Computed properties of LaSmCl6 (P-6)

This crystal was built from LaCeCl6 (P-6; itself made from CeCl3 by substitution) by replacing Ce by Sm.

PBEsol: plane-wave DFT (VASP), gave the structure
SevenNet-0: machine-learned potential, relaxed for itself
r2SCAN: meta-GGA DFT (VASP), at the PBEsol geometry

Computing times, on virtual CPUs of a shared Intel Xeon server
Method | k-points | One run
PBEsol (VASP) | 6×6×9 | 13 min on 6 CPUs
r2SCAN (VASP) | 6×6×9 | 73 min on 2 CPUs
HSE06 (VASP) | 3×3×5 | 13 min on 16 CPUs
SevenNet-0 | n/a | under 1 s on 1 CPU
One run is the wall time to compute the 8-atom cell from scratch, at fixed geometry with those k-points, plus any analysis of its bands, orbitals and charges, which differs between methods.

PBEsol: Without U the 4f levels lie too near the Fermi level. r2SCAN: Without U the 4f levels lie too near the Fermi level. The density of states is a broadened average over interpolated bands, and can be 20% or more from the value at the Fermi level itself. The spins were started parallel, and another order may lie lower.

The crystal is hexagonal, P-6 (No. 174), with a = 7.370 Å, c = 4.240 Å. Its sites are Cl 3j (0.3844, 0.3033, 0), 3k (0.0894, 0.3917, 1/2); La 1f (2/3, 1/3, 1/2); Sm 1c (1/3, 2/3, 0).

At 0 K, SevenNet-0 finds no imaginary vibration in a supercell of 16 atoms.

Property | PBEsol | SevenNet-0 | r2SCAN
Formation energy (eV/atom) | −2.318 | −2.443 | n/a
Spin moment per atom (μB) | 0.63 | n/a | 0.63
Volume per atom (Å³) | 24.93 | 26.36 | n/a
Bulk modulus (GPa) | n/a | 33 | n/a
Density of states at E_F (states/eV per atom) | 1.08 | n/a | 0.68

It has no band gap in PBEsol, and the states at the Fermi level are mainly Sm f.